Monoclinic Co2BiAsS2 from first principles

This crystal was modelled from IrBiS (P213) by replacing 50% of the Bi by As in an ordered pattern, then replacing Ir by Co.

HSE06: hybrid DFT (our DFT code), gave the structure
r2SCAN: meta-GGA DFT (our DFT code), relaxed for itself
PBEsol+U: plane-wave DFT (VASP; U = 5 eV on Co d), at the HSE06 geometry

Computing times, on virtual CPUs of a shared AMD EPYC server
Method | k-points | One run
HSE06 (our DFT code) | 4×4×4 | 2.5 min on 2 CPUs
r2SCAN (our DFT code) | 4×4×4 | 69 s on 1 CPU
PBEsol+U (VASP) | 4×4×4 | not given
mBJ (VASP) | 4×4×4 | not given
TASK (VASP) | 4×4×4 | not given
DD-RSH-CAM (our DFT code) | 2×2×2 | 58 s on 1 CPU
PBEsol+DMFT (w2dynamics) | 6×6×6 | not given
One run is the wall time to compute the 12-atom cell from scratch, at fixed geometry with those k-points, plus any analysis of its bands, orbitals and charges, which differs between methods. One run of DD-RSH-CAM (our DFT code) leaves out the run for its permittivity. DMFT's k-points and times are for primitive cells, which can have fewer atoms, and one run covers its bands and all the iterations of its loop.

The properties listed below are for a state with no moment on Co. Spin-orbit coupling is left out of the properties listed below, though the crystal holds Bi. The formation energy's elemental references include the S8 molecule.

Band gap (eV): HSE06 gives 1.16, r2SCAN gives 0.51, PBEsol+U gives 0.46
Formation energy (eV/atom): HSE06 gives −0.284, r2SCAN gives −0.298
Volume per atom (Å³): HSE06 gives 15.94, r2SCAN gives 16.08
Harmonic-mean electron mass (m_e): r2SCAN gives 2.242, PBEsol+U gives 1.822
Harmonic-mean hole mass (m_e): HSE06 gives 0.33, r2SCAN gives 0.51, PBEsol+U gives 0.32

In HSE06 the gap is indirect. Dynamical mean-field theory (PBEsol+DMFT in w2dynamics; U = 7.3 eV and J = 0.88 eV on Co d; a static U of 2 eV on As p and 3 eV on S p) describes the paramagnet at 600 K. Such results depend on U and J, and a gap is typically 0.6 eV off. The paramagnet is an insulator, whose states are 71% Co d just below the gap and 62% just above. It has a gap of about 0.4 eV and no large unscreened d moment.

At 0 K, PBEsol in our DFT code finds no imaginary vibration at the zone centre.

The crystal is monoclinic (P21). Its primitive cell in extended XYZ format, in Å:
12
Lattice="0 4.0709 -4.0709 -0.0409 4.0886 4.0886 5.7483 -0.0293 -0.0293" pbc="T T T"
S 3.554 5.102 0.013
S 0.646 5.218 -1.986
S 2.133 4.055 3.037
S 5.082 1.965 -1.168
Co 0.097 4.133 4.023
Co 2.859 5.912 1.982
Co 5.589 4.116 -0.065
Co 2.828 6.157 -1.844
Bi 2.106 3.018 -0.009
Bi 3.622 4.059 -3.039
As 5.031 3.023 2.029
As 0.656 6.11 1.045